Computed properties of Li3AgF4 (Pm-3m)

This crystal was built from LiF (Fm-3m) by replacing 25% of the Li by Ag in an ordered pattern.

Method
The geometry is from r2SCAN (VASP, 520 eV cutoff) under symmetry constraints. Single-point runs followed with WC (Quantum ESPRESSO). Values from PBEsol (VASP) follow a separate relaxation.

Computing times, on virtual CPUs of a shared Intel Xeon server
Method | k-points | One run
r2SCAN (VASP) | 9×9×9 | not given
PBEsol (VASP) | 9×9×9 | not given
WC (Quantum ESPRESSO) | 9×9×9 | 2.8 min on 1 CPU
One run is the wall time to compute the 8-atom cell from scratch, at fixed geometry with those k-points, plus any analysis of its bands, orbitals and charges, which differs between methods.

A machine-learned potential finds that this structure, once disturbed, distorts and gains at least 135 meV per atom.

Structure
The crystal is cubic (Pm-3m). Its primitive cell in extended XYZ format, in Å:
8
Lattice="0 0 4.492 4.492 0 0 0 4.492 0" pbc="T T T"
Ag 0 0 0
Li 2.246 2.246 0
Li 0 2.246 2.246
Li 2.246 0 2.246
F 2.246 2.246 2.246
F 0 0 2.246
F 2.246 0 0
F 0 2.246 0

Li has 6 F at 2.25 Å; Ag has 6 F at 2.25 Å.

Stability
At 0 K, PBEsol finds it unstable, with imaginary vibration at the zone centre (down to 172i cm⁻¹).

Properties
Band gap (eV): r2SCAN gives 1.43, PBEsol gives 0.75, WC gives 0.76
Volume per atom (Å³): r2SCAN gives 11.33, PBEsol gives 11.31
Bulk modulus (GPa): PBEsol gives 68
Harmonic-mean electron mass (m_e): r2SCAN gives 0.592, PBEsol gives 0.562, WC gives 0.555
Shear modulus (GPa): PBEsol gives 21
Debye temperature from elasticity (K): PBEsol gives 351

In r2SCAN the gap is indirect; the valence edge is mainly Ag d and F p.